Relaxed structures: Y6RhZn5

Films of Y6RhZn5 with (010) faces were cut to different thicknesses. Each has the bulk's composition, and bare surfaces. Indices refer to the conventional cell of the ordered crystal (C2/m). On the cubic axes of the simpler crystal in which Zn and Rh aren't told apart, (010) is of the type {110}. The in-plane lattice was held at the bulk's, and all atoms relaxed.

Y6RhZn5 (Cmmm), relaxed in PBEsol:
{"group": "Cmmm", "cell": {"a": 4.943, "b": 14.806, "c": 6.991}, "sites": [["Rh", "2b", 0, 0.5, 0], ["Y", "4k", 0, 0, 0.2427], ["Y", "8n", 0, 0.3377, 0.2465], ["Zn", "2c", 0, 0.5, 0.5], ["Zn", "4i", 0, 0.1734, 0], ["Zn", "4j", 0, 0.1686, 0.5]]}

The (010) surface of Y6RhZn5 (Cmmm), 7.4 Å film, relaxed in r2SCAN:
12
Lattice="7.0834 0.0032 0 -0.0022 4.994 0 0 0 18.1376" pbc="T T F"
Zn -0.001 2.497 6.536
Y 1.734 0.001 6.651
Y 5.35 0.002 6.651
Zn 3.541 2.499 6.737
Rh 0 0 9.069
Zn 3.542 0.002 9.069
Y 1.706 2.498 9.069
Y 5.375 2.499 9.069
Zn 3.541 2.499 11.401
Y 1.734 0.001 11.487
Y 5.35 0.002 11.487
Zn -0.001 2.497 11.602

The (010) surface of Y6RhZn5 (Cmmm), 7.4 Å film, relaxed in PBEsol:
12
Lattice="6.9914 0.0028 0 -0.0024 4.9428 0 0 0 18.1376" pbc="T T F"
Zn -0.001 2.471 6.544
Y 1.709 0.001 6.682
Y 5.283 0.002 6.682
Zn 3.494 2.473 6.765
Rh 0 0 9.069
Zn 3.496 0.001 9.069
Y 1.682 2.472 9.069
Y 5.307 2.474 9.069
Zn 3.494 2.473 11.373
Y 1.709 0.001 11.455
Y 5.283 0.002 11.455
Zn -0.001 2.471 11.594

The (010) surface of Y6RhZn5 (Cmmm), 14.8 Å film, relaxed in r2SCAN:
24
Lattice="7.0834 0.0032 0 -0.0022 4.994 0 0 0 25.5462" pbc="T T F"
Y 1.725 0.001 6.538
Y 5.358 0.002 6.538
Zn -0.001 2.497 6.56
Zn 3.541 2.499 6.699
Rh 0 0 8.783
Zn 3.542 0.002 8.919
Y 1.703 2.498 9.073
Y 5.379 2.499 9.073
Y 1.759 0.001 11.433
Y 5.324 0.002 11.433
Zn 3.541 2.499 11.648
Zn -0.001 2.497 11.704
Zn 0 0 13.842
Zn 3.542 0.002 13.898
Y 1.758 2.498 14.113
Y 5.323 2.499 14.113
Y 1.704 0.001 16.473
Y 5.38 0.002 16.473
Zn 3.541 2.499 16.627
Rh -0.001 2.497 16.763
Zn 3.542 0.002 18.847
Zn 0 0 18.986
Y 1.724 2.498 19.008
Y 5.357 2.499 19.008

The (010) surface of Y6RhZn5 (Cmmm), 14.8 Å film, relaxed in PBEsol:
24
Lattice="6.9914 0.0028 0 -0.0024 4.9428 0 0 0 25.5462" pbc="T T F"
Y 1.703 0.001 6.613
Y 5.289 0.002 6.613
Zn -0.001 2.471 6.625
Zn 3.494 2.473 6.775
Rh 0 0 8.83
Zn 3.496 0.001 8.969
Y 1.684 2.472 9.121
Y 5.305 2.474 9.121
Y 1.74 0.001 11.444
Y 5.251 0.002 11.444
Zn -0.001 2.471 11.728
Zn 3.494 2.473 11.663
Zn 0 0 13.818
Zn 3.496 0.001 13.883
Y 1.739 2.472 14.102
Y 5.25 2.474 14.102
Y 1.685 0.001 16.425
Y 5.306 0.002 16.425
Zn 3.494 2.473 16.578
Rh -0.001 2.471 16.716
Zn 3.496 0.001 18.771
Zn 0 0 18.921
Y 1.702 2.472 18.933
Y 5.287 2.474 18.933

The (010) surface of Y6RhZn5 (Cmmm), 22.2 Å film, relaxed in r2SCAN:
36
Lattice="7.0834 0.0032 0 -0.0022 4.994 0 0 0 32.9548" pbc="T T F"
Y 1.725 0.001 6.532
Y 5.359 0.002 6.532
Zn -0.001 2.497 6.507
Zn 3.541 2.499 6.661
Rh 0 0 8.81
Zn 3.542 0.002 8.92
Y 1.705 2.498 9.031
Y 5.376 2.499 9.031
Y 1.754 0.001 11.416
Y 5.33 0.002 11.416
Zn -0.001 2.497 11.621
Zn 3.541 2.499 11.55
Zn 0 0 13.878
Zn 3.542 0.002 13.92
Y 1.744 2.498 14.051
Y 5.337 2.499 14.051
Y 1.718 0.001 16.477
Y 5.366 0.002 16.477
Rh -0.001 2.497 16.477
Zn 3.541 2.499 16.477
Y 1.744 2.498 18.903
Y 5.337 2.499 18.903
Zn 3.542 0.002 19.035
Zn 0 0 19.077
Zn -0.001 2.497 21.334
Zn 3.541 2.499 21.405
Y 1.754 0.001 21.539
Y 5.33 0.002 21.539
Y 1.705 2.498 23.924
Y 5.376 2.499 23.924
Zn 3.542 0.002 24.034
Rh 0 0 24.145
Zn 3.541 2.499 26.294
Y 1.725 0.001 26.423
Y 5.359 0.002 26.423
Zn -0.001 2.497 26.448

The (010) surface of Y6RhZn5 (Cmmm), 22.2 Å film, relaxed in PBEsol:
36
Lattice="6.9914 0.0028 0 -0.0024 4.9428 0 0 0 32.9548" pbc="T T F"
Y 1.702 0.001 6.639
Y 5.29 0.002 6.639
Zn -0.001 2.471 6.61
Zn 3.494 2.473 6.774
Rh 0 0 8.88
Zn 3.496 0.001 9.003
Y 1.686 2.472 9.118
Y 5.303 2.474 9.118
Y 1.736 0.001 11.468
Y 5.256 0.002 11.468
Zn 3.494 2.473 11.617
Zn -0.001 2.471 11.69
Zn 0 0 13.893
Zn 3.496 0.001 13.938
Y 1.726 2.472 14.081
Y 5.263 2.474 14.081
Y 1.699 0.001 16.477
Y 5.293 0.002 16.477
Rh -0.001 2.471 16.477
Zn 3.494 2.473 16.477
Y 1.726 2.472 18.874
Y 5.263 2.474 18.874
Zn 3.496 0.001 19.016
Zn 0 0 19.061
Zn -0.001 2.471 21.265
Zn 3.494 2.473 21.338
Y 1.736 0.001 21.487
Y 5.256 0.002 21.487
Y 1.686 2.472 23.836
Y 5.303 2.474 23.836
Zn 3.496 0.001 23.952
Rh 0 0 24.075
Zn 3.494 2.473 26.181
Y 1.702 0.001 26.316
Y 5.29 0.002 26.316
Zn -0.001 2.471 26.345
